Relaxed structures: SnO2

Films of SnO2 with (001) faces were cut to different thicknesses. Each has the bulk's composition, and bare surfaces. The in-plane lattice was held at the bulk's, and all atoms relaxed.

The (001) surface of SnO2 (P42/mnm), 4.8 Å film, relaxed in PBEsol (GPAW):
9
Lattice="4.7617 0 0 0 4.7617 0 0 0 16.2166" pbc="T T F"
O 1.374 1.374 6.414
O 3.388 3.388 6.414
Sn 0 0 6.606
O 3.791 0.971 8.108
Sn 2.381 2.381 8.108
O 0.971 3.791 8.108
Sn 0 0 9.611
O 1.374 1.374 9.803
O 3.388 3.388 9.803

The (001) surface of SnO2 (P42/mnm), 6.4 Å film, relaxed in PBEsol (GPAW):
12
Lattice="4.7617 0 0 0 4.7617 0 0 0 17.8249" pbc="T T F"
O 1.351 1.351 6.361
O 3.41 3.41 6.361
Sn 0 0 6.815
Sn 2.381 2.381 7.843
O 3.791 0.97 8.25
O 0.97 3.791 8.25
O 1.411 1.411 9.575
O 3.351 3.351 9.575
Sn 0 0 9.982
Sn 2.381 2.381 11.01
O 3.732 1.029 11.464
O 1.029 3.732 11.464

The (001) surface of SnO2 (P42/mnm), 8.0 Å film, relaxed in PBEsol (GPAW):
15
Lattice="4.7617 0 0 0 4.7617 0 0 0 19.4331" pbc="T T F"
O 1.374 1.374 6.398
O 3.387 3.387 6.398
Sn 0 0 6.666
Sn 2.381 2.381 8.019
O 3.811 0.951 8.153
O 0.951 3.811 8.153
Sn 0 0 9.717
O 1.461 1.461 9.717
O 3.3 3.3 9.717
O 3.811 0.951 11.28
O 0.951 3.811 11.28
Sn 2.381 2.381 11.414
Sn 0 0 12.767
O 1.374 1.374 13.035
O 3.387 3.387 13.035
